Relaxed structures: BaSrTi2O6

In BaSrTi2O6, one Ti atom in 8 (site 1 of 2) was replaced by Fe or Hf. All runs used one cell of 40 atoms, in which the atoms and the lattice relaxed.

BaSrTi2O6 (Pmm2), relaxed in r2SCAN (VASP):
{"group": "Pmm2", "cell": {"a": 3.943, "b": 5.616, "c": 5.629}, "sites": [["Ba", "1b", 0, 0.5, 0.5004], ["O", "1a", 0, 0, 0.4872], ["O", "1b", 0, 0.5, 0.9909], ["O", "2h", 0.5, 0.2443, 0.7423], ["O", "2h", 0.5, 0.2484, 0.2345], ["Sr", "1a", 0, 0, 0.0068], ["Ti", "1c", 0.5, 0, 0.5114], ["Ti", "1d", 0.5, 0.5, 0.0094]]}

Fe substituting for Ti (site 1 of 2) in BaSrTi2O6 (Pmm2), 1 in 8, spin-polarized, relaxed in r2SCAN (VASP) (doubtful: the run may have ended in a false, metastable or unconverged electronic or spin state):
{"group": "Fmm2", "cell": {"a": 11.159, "b": 15.74, "c": 11.18}, "sites": [["Ba", "16e", 0.247, 0.1235, 0.3739], ["Fe", "4a", 0, 0, 0.3731], ["O", "8c", 0, 0.1175, 0.3721], ["O", "8c", 0, 0.1262, 0.8714], ["O", "8d", 0.1217, 0, 0.5002], ["O", "8d", 0.1222, 0, 0.2448], ["O", "8d", 0.1222, 0, 0.9981], ["O", "8d", 0.1232, 0, 0.7459], ["O", "16e", 0.1224, 0.2487, 0.497], ["O", "16e", 0.1231, 0.2486, 0.2444], ["O", "16e", 0.2499, 0.1252, 0.122], ["Sr", "8c", 0, 0.1227, 0.1293], ["Sr", "8c", 0, 0.123, 0.6201], ["Ti", "4a", 0, 0, 0.8764], ["Ti", "8b", 0.25, 0.25, 0.127], ["Ti", "8c", 0, 0.2468, 0.8771], ["Ti", "8d", 0.2482, 0, 0.6246]]}

Hf substituting for Ti (site 1 of 2) in BaSrTi2O6 (Pmm2), 1 in 8, relaxed in r2SCAN (VASP):
{"group": "Fmm2", "cell": {"a": 11.304, "b": 15.854, "c": 11.334}, "sites": [["Ba", "16e", 0.248, 0.1259, 0.8756], ["Hf", "4a", 0, 0, 0.3729], ["O", "8c", 0, 0.1244, 0.868], ["O", "8c", 0, 0.1296, 0.3675], ["O", "8d", 0.1213, 0, 0.9955], ["O", "8d", 0.1247, 0, 0.7427], ["O", "8d", 0.1258, 0, 0.2401], ["O", "8d", 0.1272, 0, 0.5008], ["O", "16e", 0.1218, 0.2489, 0.9959], ["O", "16e", 0.1247, 0.2488, 0.7417], ["O", "16e", 0.2495, 0.1255, 0.1208], ["Sr", "8c", 0, 0.1261, 0.6318], ["Sr", "8c", 0, 0.1266, 0.1254], ["Ti", "4a", 0, 0, 0.8834], ["Ti", "8b", 0.25, 0.25, 0.1312], ["Ti", "8c", 0, 0.2491, 0.8824], ["Ti", "8d", 0.2448, 0, 0.628]]}

Hf substituting for Ti (site 1 of 2) in BaSrTi2O6 (Pmm2), 1 in 8, relaxed in PBEsol (VASP):
{"group": "Fmm2", "cell": {"a": 11.244, "b": 15.772, "c": 11.274}, "sites": [["Ba", "16e", 0.2479, 0.1259, 0.8758], ["Hf", "4a", 0, 0, 0.3728], ["O", "8c", 0, 0.1243, 0.8675], ["O", "8c", 0, 0.1298, 0.3665], ["O", "8d", 0.1219, 0, 0.9954], ["O", "8d", 0.1244, 0, 0.743], ["O", "8d", 0.1257, 0, 0.2396], ["O", "8d", 0.1277, 0, 0.5004], ["O", "16e", 0.1223, 0.2488, 0.9959], ["O", "16e", 0.1245, 0.2486, 0.742], ["O", "16e", 0.2494, 0.1255, 0.1206], ["Sr", "8c", 0, 0.1261, 0.6327], ["Sr", "8c", 0, 0.1267, 0.1259], ["Ti", "4a", 0, 0, 0.8836], ["Ti", "8b", 0.25, 0.25, 0.1313], ["Ti", "8c", 0, 0.2489, 0.8824], ["Ti", "8d", 0.2447, 0, 0.6281]]}
